Relaxed structures: SnGe3

In SnGe3, every Sn atom was replaced by Si or Pb. Each began in the structure of SnGe3, and the atoms and the lattice relaxed within its symmetry.

SnGe3 (Cmcm), relaxed in r2SCAN (our DFT code):
{"group": "Cmcm", "cell": {"a": 8.356, "b": 11.837, "c": 4.169}, "sites": [["Ge", "4c", 0, 0.1776, 0.25], ["Ge", "8g", 0.241, 0.0585, 0.25], ["Sn", "4c", 0, 0.3116, 0.75]]}

SnGe3 (Cmcm), relaxed in PBEsol (our DFT code):
{"group": "Cmcm", "cell": {"a": 8.344, "b": 11.826, "c": 4.165}, "sites": [["Ge", "4c", 0, 0.1777, 0.25], ["Ge", "8g", 0.2413, 0.0584, 0.25], ["Sn", "4c", 0, 0.3118, 0.75]]}

SnGe3 (Cmcm), relaxed in BEEF-vdW (VASP):
{"group": "Cmcm", "cell": {"a": 8.535, "b": 12.101, "c": 4.262}, "sites": [["Ge", "4c", 0, 0.1783, 0.25], ["Ge", "8g", 0.2406, 0.0585, 0.25], ["Sn", "4c", 0, 0.3121, 0.75]]}

SiGe3 (Cmcm), relaxed in r2SCAN (our DFT code):
{"group": "Cmcm", "cell": {"a": 7.932, "b": 11.216, "c": 3.966}, "sites": [["Ge", "4c", 0, 0.1904, 0.25], ["Ge", "8g", 0.2471, 0.4361, 0.75], ["Si", "4c", 0, 0.3126, 0.75]]}

SiGe3 (Cmcm), relaxed in PBEsol (our DFT code):
{"group": "Cmcm", "cell": {"a": 7.928, "b": 11.209, "c": 3.964}, "sites": [["Ge", "4c", 0, 0.1905, 0.25], ["Ge", "8g", 0.247, 0.4361, 0.75], ["Si", "4c", 0, 0.3126, 0.75]]}

PbGe3 (Cmcm), relaxed in r2SCAN (our DFT code):
{"group": "Cmcm", "cell": {"a": 8.501, "b": 12.107, "c": 4.222}, "sites": [["Ge", "4c", 0, 0.1736, 0.25], ["Ge", "8g", 0.2367, 0.0568, 0.25], ["Pb", "4c", 0, 0.3123, 0.75]]}

PbGe3 (Cmcm), relaxed in PBEsol (our DFT code):
{"group": "Cmcm", "cell": {"a": 8.498, "b": 12.107, "c": 4.207}, "sites": [["Ge", "4c", 0, 0.1734, 0.25], ["Ge", "8g", 0.237, 0.0569, 0.25], ["Pb", "4c", 0, 0.3127, 0.75]]}

PbGe3 (Cmcm), relaxed in BEEF-vdW (VASP):
{"group": "Cmcm", "cell": {"a": 8.725, "b": 12.455, "c": 4.311}, "sites": [["Ge", "4c", 0, 0.1728, 0.25], ["Ge", "8g", 0.2358, 0.0569, 0.25], ["Pb", "4c", 0, 0.3128, 0.75]]}

PbGe3 (Cmcm), held on the lattice of SnGe3, relaxed in r2SCAN (our DFT code):
{"group": "Cmcm", "cell": {"a": 8.356, "b": 11.837, "c": 4.169}, "sites": [["Ge", "4c", 0, 0.1739, 0.25], ["Ge", "8g", 0.2374, 0.0566, 0.25], ["Pb", "4c", 0, 0.3124, 0.75]]}

PbGe3 (Cmcm), held on the lattice of SnGe3, relaxed in PBEsol (our DFT code):
{"group": "Cmcm", "cell": {"a": 8.344, "b": 11.826, "c": 4.165}, "sites": [["Ge", "4c", 0, 0.174, 0.25], ["Ge", "8g", 0.2378, 0.0564, 0.25], ["Pb", "4c", 0, 0.3124, 0.75]]}
